Relaxed structures: Zn2SeTe

One point defect at a time was put into Zn2SeTe: Zn-on-Se antisite; Te vacancy. The perfect cell has 28 atoms. Its lattice was held, and the atoms relaxed.

A neutral Zn-on-Se antisite in Zn2SeTe (R3m), 28-atom cell, spin-polarized, relaxed in PBEsol (GPAW):
{"group": "R3", "cell": {"a": 10.943, "c": 20.252}, "sites": [["Se", "9b", 0.0422, 0.8092, 0.8285], ["Se", "9b", 0.1414, 0.433, 0.1614], ["Te", "3a", 0, 0, 0.6598], ["Te", "9b", 0.0461, 0.8094, 0.3238], ["Te", "9b", 0.141, 0.4257, 0.6631], ["Zn", "3a", 0, 0, 0.0377], ["Zn", "3a", 0, 0, 0.1689], ["Zn", "3a", 0, 0, 0.5307], ["Zn", "9b", 0.0427, 0.8074, 0.7086], ["Zn", "9b", 0.0505, 0.8055, 0.1921], ["Zn", "9b", 0.1414, 0.4315, 0.5321], ["Zn", "9b", 0.1449, 0.4331, 0.0414]]}

A neutral Te vacancy in Zn2SeTe (R3m), 28-atom cell, relaxed in PBEsol (GPAW):
{"group": "R3", "cell": {"a": 10.943, "c": 20.252}, "sites": [["Se", "3a", 0, 0, 0.7353], ["Se", "9b", 0.0489, 0.8161, 0.399], ["Se", "9b", 0.1414, 0.4264, 0.7311], ["Te", "9b", 0.0648, 0.8049, 0.9004], ["Te", "9b", 0.1464, 0.4103, 0.2362], ["Zn", "3a", 0, 0, 0.075], ["Zn", "3a", 0, 0, 0.6137], ["Zn", "9b", 0.0305, 0.8687, 0.2789], ["Zn", "9b", 0.0442, 0.8045, 0.7703], ["Zn", "9b", 0.1477, 0.4311, 0.1074], ["Zn", "9b", 0.149, 0.4208, 0.6081]]}
